Relaxed structures: Ni5AuCu2In4

In Ni5AuCu2In4, one Cu atom in 6 (next to 3 Au, 5 In and 6 Ni) was replaced by Co, Zn or Ag. All runs used one cell of 36 atoms, in which the atoms and the lattice relaxed.

Ni5AuCu2In4 (P3m1), relaxed in r2SCAN:
{"group": "P3m1", "cell": {"a": 4.269, "c": 11.091}, "sites": [["Au", "1a", 0, 0, 0.8213], ["Cu", "1b", "1/3", "2/3", 0.6788], ["Cu", "1c", "2/3", "1/3", 0.2542], ["In", "1a", 0, 0, 0.1075], ["In", "1a", 0, 0, 0.5772], ["In", "1b", "1/3", "2/3", 0.3997], ["In", "1b", "1/3", "2/3", 0.9274], ["Ni", "1a", 0, 0, 0.3387], ["Ni", "1b", "1/3", "2/3", 0.1673], ["Ni", "1c", "2/3", "1/3", 0.0286], ["Ni", "1c", "2/3", "1/3", 0.4822], ["Ni", "1c", "2/3", "1/3", 0.7171]]}

Ni5AuCu2In4 (P3m1), relaxed in PBEsol:
{"group": "P3m1", "cell": {"a": 4.256, "c": 10.969}, "sites": [["Au", "1a", 0, 0, 0.1768], ["Cu", "1b", "1/3", "2/3", 0.3227], ["Cu", "1c", "2/3", "1/3", 0.7469], ["In", "1a", 0, 0, 0.4219], ["In", "1a", 0, 0, 0.8938], ["In", "1b", "1/3", "2/3", 0.0739], ["In", "1b", "1/3", "2/3", 0.5993], ["Ni", "1a", 0, 0, 0.6615], ["Ni", "1b", "1/3", "2/3", 0.8328], ["Ni", "1c", "2/3", "1/3", 0.2781], ["Ni", "1c", "2/3", "1/3", 0.5164], ["Ni", "1c", "2/3", "1/3", 0.9761]]}

Ni5AuCu2In4 (P3m1), relaxed in r2SCAN+rVV10:
{"group": "P3m1", "cell": {"a": 4.257, "c": 10.977}, "sites": [["Au", "1a", 0, 0, 0.1769], ["Cu", "1b", "1/3", "2/3", 0.3237], ["Cu", "1c", "2/3", "1/3", 0.7464], ["In", "1a", 0, 0, 0.4222], ["In", "1a", 0, 0, 0.8938], ["In", "1b", "1/3", "2/3", 0.0736], ["In", "1b", "1/3", "2/3", 0.5992], ["Ni", "1a", 0, 0, 0.662], ["Ni", "1b", "1/3", "2/3", 0.8323], ["Ni", "1c", "2/3", "1/3", 0.2788], ["Ni", "1c", "2/3", "1/3", 0.516], ["Ni", "1c", "2/3", "1/3", 0.9749]]}

Co substituting for Cu (next to 3 Au, 5 In and 6 Ni) in Ni5AuCu2In4 (P3m1), 1 in 6, spin-polarized, relaxed in r2SCAN:
{"group": "P31m", "cell": {"a": 7.398, "c": 11.067}, "sites": [["Au", "3c", 0, 0.6621, 0.8217], ["Co", "1a", 0, 0, 0.6675], ["Cu", "2b", "1/3", "2/3", 0.682], ["Cu", "3c", 0, 0.3321, 0.2543], ["In", "1a", 0, 0, 0.3982], ["In", "1a", 0, 0, 0.9213], ["In", "2b", "1/3", "2/3", 0.4008], ["In", "2b", "1/3", "2/3", 0.9296], ["In", "3c", 0, 0.6625, 0.5771], ["In", "3c", 0, 0.6663, 0.1072], ["Ni", "1a", 0, 0, 0.1635], ["Ni", "2b", "1/3", "2/3", 0.1687], ["Ni", "3c", 0, 0.3272, 0.719], ["Ni", "3c", 0, 0.3305, 0.4835], ["Ni", "3c", 0, 0.3324, 0.0276], ["Ni", "3c", 0, 0.6649, 0.3385]]}

Co substituting for Cu (next to 3 Au, 5 In and 6 Ni) in Ni5AuCu2In4 (P3m1), 1 in 6, spin-polarized, relaxed in PBEsol:
{"group": "P31m", "cell": {"a": 7.376, "c": 10.913}, "sites": [["Au", "3c", 0, 0.6648, 0.8235], ["Co", "1a", 0, 0, 0.6707], ["Cu", "2b", "1/3", "2/3", 0.6768], ["Cu", "3c", 0, 0.3326, 0.2534], ["In", "1a", 0, 0, 0.4024], ["In", "1a", 0, 0, 0.9215], ["In", "2b", "1/3", "2/3", 0.4016], ["In", "2b", "1/3", "2/3", 0.9261], ["In", "3c", 0, 0.6671, 0.5783], ["In", "3c", 0, 0.6672, 0.1055], ["Ni", "1a", 0, 0, 0.1663], ["Ni", "2b", "1/3", "2/3", 0.1676], ["Ni", "3c", 0, 0.3291, 0.7244], ["Ni", "3c", 0, 0.3333, 0.4864], ["Ni", "3c", 0, 0.334, 0.022], ["Ni", "3c", 0, 0.6657, 0.3381]]}

Co substituting for Cu (next to 3 Au, 5 In and 6 Ni) in Ni5AuCu2In4 (P3m1), 1 in 6, spin-polarized, relaxed in r2SCAN+rVV10:
{"group": "P31m", "cell": {"a": 7.376, "c": 10.96}, "sites": [["Au", "3c", 0, 0.3374, 0.1767], ["Co", "1a", 0, 0, 0.3318], ["Cu", "2b", "1/3", "2/3", 0.3208], ["Cu", "3c", 0, 0.6677, 0.7464], ["In", "1a", 0, 0, 0.0786], ["In", "1a", 0, 0, 0.6006], ["In", "2b", "1/3", "2/3", 0.0716], ["In", "2b", "1/3", "2/3", 0.5982], ["In", "3c", 0, 0.3336, 0.894], ["In", "3c", 0, 0.3366, 0.4224], ["Ni", "1a", 0, 0, 0.8355], ["Ni", "2b", "1/3", "2/3", 0.831], ["Ni", "3c", 0, 0.335, 0.6622], ["Ni", "3c", 0, 0.6673, 0.9758], ["Ni", "3c", 0, 0.6689, 0.515], ["Ni", "3c", 0, 0.6721, 0.2776]]}

Zn substituting for Cu (next to 3 Au, 5 In and 6 Ni) in Ni5AuCu2In4 (P3m1), 1 in 6, relaxed in r2SCAN:
{"group": "P31m", "cell": {"a": 7.358, "c": 11.344}, "sites": [["Au", "3c", 0, 0.3334, 0.1823], ["Cu", "2b", "1/3", "2/3", 0.3078], ["Cu", "3c", 0, 0.6668, 0.7451], ["In", "1a", 0, 0, 0.0654], ["In", "1a", 0, 0, 0.6045], ["In", "2b", "1/3", "2/3", 0.0681], ["In", "2b", "1/3", "2/3", 0.6036], ["In", "3c", 0, 0.3336, 0.8894], ["In", "3c", 0, 0.3429, 0.4256], ["Ni", "1a", 0, 0, 0.8318], ["Ni", "2b", "1/3", "2/3", 0.832], ["Ni", "3c", 0, 0.3335, 0.6615], ["Ni", "3c", 0, 0.6666, 0.9652], ["Ni", "3c", 0, 0.6701, 0.2946], ["Ni", "3c", 0, 0.6709, 0.5229], ["Zn", "1a", 0, 0, 0.3157]]}

Zn substituting for Cu (next to 3 Au, 5 In and 6 Ni) in Ni5AuCu2In4 (P3m1), 1 in 6, relaxed in PBEsol:
{"group": "P31m", "cell": {"a": 7.357, "c": 11.106}, "sites": [["Au", "3c", 0, 0.6648, 0.8217], ["Cu", "2b", "1/3", "2/3", 0.6873], ["Cu", "3c", 0, 0.3326, 0.2532], ["In", "1a", 0, 0, 0.3942], ["In", "1a", 0, 0, 0.929], ["In", "2b", "1/3", "2/3", 0.3996], ["In", "2b", "1/3", "2/3", 0.9302], ["In", "3c", 0, 0.6553, 0.5764], ["In", "3c", 0, 0.6657, 0.1082], ["Ni", "1a", 0, 0, 0.1642], ["Ni", "2b", "1/3", "2/3", 0.1686], ["Ni", "3c", 0, 0.3264, 0.4807], ["Ni", "3c", 0, 0.3287, 0.7157], ["Ni", "3c", 0, 0.3324, 0.0272], ["Ni", "3c", 0, 0.6652, 0.3389], ["Zn", "1a", 0, 0, 0.6752]]}

Zn substituting for Cu (next to 3 Au, 5 In and 6 Ni) in Ni5AuCu2In4 (P3m1), 1 in 6, relaxed in r2SCAN+rVV10:
{"group": "P31m", "cell": {"a": 7.356, "c": 11.123}, "sites": [["Au", "3c", 0, 0.6651, 0.8214], ["Cu", "2b", "1/3", "2/3", 0.6864], ["Cu", "3c", 0, 0.3327, 0.2537], ["In", "1a", 0, 0, 0.3949], ["In", "1a", 0, 0, 0.9301], ["In", "2b", "1/3", "2/3", 0.3995], ["In", "2b", "1/3", "2/3", 0.9303], ["In", "3c", 0, 0.6559, 0.576], ["In", "3c", 0, 0.6659, 0.1082], ["Ni", "1a", 0, 0, 0.1654], ["Ni", "2b", "1/3", "2/3", 0.1689], ["Ni", "3c", 0, 0.3269, 0.4807], ["Ni", "3c", 0, 0.3288, 0.7144], ["Ni", "3c", 0, 0.3328, 0.0286], ["Ni", "3c", 0, 0.6654, 0.3383], ["Zn", "1a", 0, 0, 0.6755]]}

Ag substituting for Cu (next to 3 Au, 5 In and 6 Ni) in Ni5AuCu2In4 (P3m1), 1 in 6, relaxed in r2SCAN:
{"group": "P31m", "cell": {"a": 7.429, "c": 11.099}, "sites": [["Ag", "1a", 0, 0, 0.3386], ["Au", "3c", 0, 0.3307, 0.1773], ["Cu", "2b", "1/3", "2/3", 0.3168], ["Cu", "3c", 0, 0.6672, 0.7459], ["In", "1a", 0, 0, 0.0723], ["In", "1a", 0, 0, 0.6061], ["In", "2b", "1/3", "2/3", 0.0722], ["In", "2b", "1/3", "2/3", 0.6017], ["In", "3c", 0, 0.3341, 0.8923], ["In", "3c", 0, 0.3497, 0.424], ["Ni", "1a", 0, 0, 0.8363], ["Ni", "2b", "1/3", "2/3", 0.8338], ["Ni", "3c", 0, 0.3341, 0.6611], ["Ni", "3c", 0, 0.6572, 0.2766], ["Ni", "3c", 0, 0.6677, 0.9713], ["Ni", "3c", 0, 0.675, 0.5175]]}

Ag substituting for Cu (next to 3 Au, 5 In and 6 Ni) in Ni5AuCu2In4 (P3m1), 1 in 6, relaxed in PBEsol:
{"group": "P31m", "cell": {"a": 7.405, "c": 10.978}, "sites": [["Ag", "1a", 0, 0, 0.338], ["Au", "3c", 0, 0.3304, 0.1756], ["Cu", "2b", "1/3", "2/3", 0.3188], ["Cu", "3c", 0, 0.6672, 0.7471], ["In", "1a", 0, 0, 0.0733], ["In", "1a", 0, 0, 0.6052], ["In", "2b", "1/3", "2/3", 0.0736], ["In", "2b", "1/3", "2/3", 0.6004], ["In", "3c", 0, 0.3342, 0.8937], ["In", "3c", 0, 0.349, 0.4231], ["Ni", "1a", 0, 0, 0.8363], ["Ni", "2b", "1/3", "2/3", 0.8337], ["Ni", "3c", 0, 0.3342, 0.6615], ["Ni", "3c", 0, 0.6576, 0.2717], ["Ni", "3c", 0, 0.6677, 0.976], ["Ni", "3c", 0, 0.675, 0.5161]]}

Ag substituting for Cu (next to 3 Au, 5 In and 6 Ni) in Ni5AuCu2In4 (P3m1), 1 in 6, relaxed in r2SCAN+rVV10:
{"group": "P31m", "cell": {"a": 7.407, "c": 10.989}, "sites": [["Ag", "1a", 0, 0, 0.3371], ["Au", "3c", 0, 0.3298, 0.1758], ["Cu", "2b", "1/3", "2/3", 0.32], ["Cu", "3c", 0, 0.667, 0.7467], ["In", "1a", 0, 0, 0.0717], ["In", "1a", 0, 0, 0.6043], ["In", "2b", "1/3", "2/3", 0.0737], ["In", "2b", "1/3", "2/3", 0.6007], ["In", "3c", 0, 0.334, 0.8937], ["In", "3c", 0, 0.3485, 0.4235], ["Ni", "1a", 0, 0, 0.8348], ["Ni", "2b", "1/3", "2/3", 0.8336], ["Ni", "3c", 0, 0.3338, 0.662], ["Ni", "3c", 0, 0.6567, 0.2728], ["Ni", "3c", 0, 0.6672, 0.9749], ["Ni", "3c", 0, 0.6744, 0.516]]}
